Computed properties of BaLiAgGa (P2/m)

This crystal was modelled from BaCu2Ga (R-3m) by replacing Cu by Li, then making a 1 + 1 superlattice of Li and Ag (10-10) planes.

We optimised the atoms and lattice with plane-wave r2SCAN in VASP, keeping the symmetry. For comparison we relaxed it with PBEsol (VASP) and the machine-learned potential SevenNet-l3i5.

Computing times, on virtual CPUs of a shared Intel Xeon server
Method | k-points | One run
r2SCAN (VASP) | 8×7×5 | not given
r2SCAN (GPAW) | 8×7×5 | 3.6 min on 8 CPUs
PBEsol (VASP) | 8×7×5 | not given
mBEEF (VASP) | 8×7×5 | not given
SevenNet-l3i5 | n/a | under 1 s on 1 CPU
One run is the wall time to compute the 8-atom cell from scratch, at fixed geometry with those k-points, plus any analysis of its bands, orbitals and charges, which differs between methods.

The density of states is a broadened average over interpolated bands, and can be 20% or more from the value at the Fermi level itself.

data_BaLiAgGa
_symmetry_space_group_name_H-M 'P2/m'
_symmetry_Int_Tables_number 10
_cell_length_a 6.282
_cell_length_b 4.571
_cell_length_c 7.943
_cell_angle_alpha 90
_cell_angle_beta 112.22
_cell_angle_gamma 90
loop_
_atom_site_label
_atom_site_fract_x
_atom_site_fract_y
_atom_site_fract_z
Ag1 0.6217 0 0.1966
Li1 0.1274 0.5 0.693
Ga1 0 0 0.5
Ga2 0.5 0.5 0
Ba1 0 0 0
Ba2 0.5 0.5 0.5

At 0 K, SevenNet-l3i5 finds no imaginary vibration in a supercell of 64 atoms.

Property | r2SCAN | PBEsol | SevenNet-l3i5
Formation energy (eV/atom) | −0.278 | −0.246 | −0.282
Volume per atom (Å³) | 26.40 | 25.44 | 26.77
Bulk modulus (GPa) | n/a | n/a | 34
Density of states within 0.4 eV of E_F (states/eV per atom) | 0.56 | 0.61 | n/a

It has no band gap in r2SCAN.